Relaxed structures: KZn2BO3Cl2

Biaxial strain was applied to KZn2BO3Cl2 in the (0001) plane. Positive strain is tensile. The atoms and the rest of the lattice relaxed, so that the only stress is the imposed one.

KZn2BO3Cl2 (R32), relaxed in HSE06 (our DFT code):
{"group": "R32", "cell": {"a": 4.956, "c": 26.849}, "sites": [["B", "3b", 0, 0, 0.5], ["Cl", "6c", 0, 0, 0.2788], ["K", "3a", 0, 0, 0], ["O", "9e", 0, 0.2765, 0.5], ["Zn", "6c", 0, 0, 0.1942]]}

KZn2BO3Cl2 (R32), relaxed in PBEsol (our DFT code):
{"group": "R32", "cell": {"a": 4.951, "c": 26.034}, "sites": [["B", "3b", 0, 0, 0.5], ["Cl", "6c", 0, 0, 0.2808], ["K", "3a", 0, 0, 0], ["O", "9e", 0, 0.2781, 0.5], ["Zn", "6c", 0, 0, 0.1947]]}

KZn2BO3Cl2 (R32), relaxed in PBE0 (our DFT code):
{"group": "R32", "cell": {"a": 4.955, "c": 26.827}, "sites": [["B", "3b", 0, 0, 0.5], ["Cl", "6c", 0, 0, 0.2788], ["K", "3a", 0, 0, 0], ["O", "9e", 0, 0.2766, 0.5], ["Zn", "6c", 0, 0, 0.1942]]}

KZn2BO3Cl2 (R32), relaxed in LDA (CP2K):
{"group": "R32", "cell": {"a": 4.914, "c": 25.042}, "sites": [["B", "3b", 0, 0, 0.5], ["Cl", "6c", 0, 0, 0.2843], ["K", "3a", 0, 0, 0], ["O", "9e", 0, 0.2789, 0.5], ["Zn", "6c", 0, 0, 0.1956]]}

KZn2BO3Cl2 (R32), -0.75% biaxial strain in the (0001) plane, relaxed in HSE06 (our DFT code):
{"group": "R32", "cell": {"a": 4.919, "c": 27.101}, "sites": [["B", "3b", 0, 0, 0.5], ["Cl", "6c", 0, 0, 0.2786], ["K", "3a", 0, 0, 0], ["O", "9e", 0, 0.278, 0.5], ["Zn", "6c", 0, 0, 0.1949]]}

KZn2BO3Cl2 (R32), -0.75% biaxial strain in the (0001) plane, relaxed in PBEsol (our DFT code):
{"group": "R32", "cell": {"a": 4.914, "c": 26.296}, "sites": [["B", "3b", 0, 0, 0.5], ["Cl", "6c", 0, 0, 0.2806], ["K", "3a", 0, 0, 0], ["O", "9e", 0, 0.2797, 0.5], ["Zn", "6c", 0, 0, 0.1954]]}

KZn2BO3Cl2 (R32), -0.75% biaxial strain in the (0001) plane, relaxed in r2SCAN (our DFT code):
{"group": "R32", "cell": {"a": 4.911, "c": 26.654}, "sites": [["B", "3b", 0, 0, 0.5], ["Cl", "6c", 0, 0, 0.2796], ["K", "3a", 0, 0, 0], ["O", "9e", 0, 0.279, 0.5], ["Zn", "6c", 0, 0, 0.1951]]}

KZn2BO3Cl2 (R32), -0.75% biaxial strain in the (0001) plane, relaxed in PBE0 (our DFT code):
{"group": "R32", "cell": {"a": 4.917, "c": 27.082}, "sites": [["B", "3b", 0, 0, 0.5], ["Cl", "6c", 0, 0, 0.2786], ["K", "3a", 0, 0, 0], ["O", "9e", 0, 0.2781, 0.5], ["Zn", "6c", 0, 0, 0.1949]]}

KZn2BO3Cl2 (R32), +0.75% biaxial strain in the (0001) plane, relaxed in HSE06 (our DFT code):
{"group": "R32", "cell": {"a": 4.994, "c": 26.602}, "sites": [["B", "3b", 0, 0, 0.5], ["Cl", "6c", 0, 0, 0.2789], ["K", "3a", 0, 0, 0], ["O", "9e", 0, 0.275, 0.5], ["Zn", "6c", 0, 0, 0.1935]]}

KZn2BO3Cl2 (R32), +0.75% biaxial strain in the (0001) plane, relaxed in PBEsol (our DFT code):
{"group": "R32", "cell": {"a": 4.988, "c": 25.782}, "sites": [["B", "3b", 0, 0, 0.5], ["Cl", "6c", 0, 0, 0.2809], ["K", "3a", 0, 0, 0], ["O", "9e", 0, 0.2766, 0.5], ["Zn", "6c", 0, 0, 0.1939]]}

KZn2BO3Cl2 (R32), +0.75% biaxial strain in the (0001) plane, relaxed in r2SCAN (our DFT code):
{"group": "R32", "cell": {"a": 4.985, "c": 26.116}, "sites": [["B", "3b", 0, 0, 0.5], ["Cl", "6c", 0, 0, 0.28], ["K", "3a", 0, 0, 0], ["O", "9e", 0, 0.2759, 0.5], ["Zn", "6c", 0, 0, 0.1936]]}

KZn2BO3Cl2 (R32), +0.75% biaxial strain in the (0001) plane, relaxed in PBE0 (our DFT code):
{"group": "R32", "cell": {"a": 4.992, "c": 26.583}, "sites": [["B", "3b", 0, 0, 0.5], ["Cl", "6c", 0, 0, 0.2789], ["K", "3a", 0, 0, 0], ["O", "9e", 0, 0.2751, 0.5], ["Zn", "6c", 0, 0, 0.1935]]}

KZn2BO3Cl2 (R32), +1.5% biaxial strain in the (0001) plane, relaxed in HSE06 (our DFT code):
{"group": "R32", "cell": {"a": 5.031, "c": 26.359}, "sites": [["B", "3b", 0, 0, 0.5], ["Cl", "6c", 0, 0, 0.279], ["K", "3a", 0, 0, 0], ["O", "9e", 0, 0.2736, 0.5], ["Zn", "6c", 0, 0, 0.1928]]}

KZn2BO3Cl2 (R32), +1.5% biaxial strain in the (0001) plane, relaxed in PBEsol (our DFT code):
{"group": "R32", "cell": {"a": 5.025, "c": 25.525}, "sites": [["B", "3b", 0, 0, 0.5], ["Cl", "6c", 0, 0, 0.2811], ["K", "3a", 0, 0, 0], ["O", "9e", 0, 0.2751, 0.5], ["Zn", "6c", 0, 0, 0.1931]]}

KZn2BO3Cl2 (R32), +1.5% biaxial strain in the (0001) plane, relaxed in r2SCAN (our DFT code):
{"group": "R32", "cell": {"a": 5.023, "c": 25.853}, "sites": [["B", "3b", 0, 0, 0.5], ["Cl", "6c", 0, 0, 0.2802], ["K", "3a", 0, 0, 0], ["O", "9e", 0, 0.2744, 0.5], ["Zn", "6c", 0, 0, 0.1928]]}

KZn2BO3Cl2 (R32), +1.5% biaxial strain in the (0001) plane, relaxed in PBE0 (our DFT code):
{"group": "R32", "cell": {"a": 5.029, "c": 26.339}, "sites": [["B", "3b", 0, 0, 0.5], ["Cl", "6c", 0, 0, 0.279], ["K", "3a", 0, 0, 0], ["O", "9e", 0, 0.2737, 0.5], ["Zn", "6c", 0, 0, 0.1928]]}

KZn2BO3Cl2 (R32), +1.5% biaxial strain in the (0001) plane, relaxed in LDA (CP2K):
{"group": "R32", "cell": {"a": 4.987, "c": 24.461}, "sites": [["B", "3b", 0, 0, 0.5], ["Cl", "6c", 0, 0, 0.285], ["K", "3a", 0, 0, 0], ["O", "9e", 0, 0.2759, 0.5], ["Zn", "6c", 0, 0, 0.194]]}

KZn2BO3Cl2 (R32), +1.5% biaxial strain in the (0001) plane, other dimensions held, relaxed in HSE06 (our DFT code):
{"group": "R32", "cell": {"a": 5.031, "c": 26.846}, "sites": [["B", "3b", 0, 0, 0.5], ["Cl", "6c", 0, 0, 0.2775], ["K", "3a", 0, 0, 0], ["O", "9e", 0, 0.2737, 0.5], ["Zn", "6c", 0, 0, 0.1925]]}

KZn2BO3Cl2 (R32), +1.5% biaxial strain in the (0001) plane, other dimensions held, relaxed in PBEsol (our DFT code):
{"group": "R32", "cell": {"a": 5.025, "c": 26.034}, "sites": [["B", "3b", 0, 0, 0.5], ["Cl", "6c", 0, 0, 0.2794], ["K", "3a", 0, 0, 0], ["O", "9e", 0, 0.2752, 0.5], ["Zn", "6c", 0, 0, 0.1929]]}

KZn2BO3Cl2 (R32), +1.5% biaxial strain in the (0001) plane, other dimensions held, relaxed in r2SCAN (our DFT code):
{"group": "R32", "cell": {"a": 5.023, "c": 26.381}, "sites": [["B", "3b", 0, 0, 0.5], ["Cl", "6c", 0, 0, 0.2785], ["K", "3a", 0, 0, 0], ["O", "9e", 0, 0.2746, 0.5], ["Zn", "6c", 0, 0, 0.1926]]}

KZn2BO3Cl2 (R32), +1.5% biaxial strain in the (0001) plane, other dimensions held, relaxed in PBE0 (our DFT code):
{"group": "R32", "cell": {"a": 5.029, "c": 26.832}, "sites": [["B", "3b", 0, 0, 0.5], ["Cl", "6c", 0, 0, 0.2775], ["K", "3a", 0, 0, 0], ["O", "9e", 0, 0.2738, 0.5], ["Zn", "6c", 0, 0, 0.1925]]}
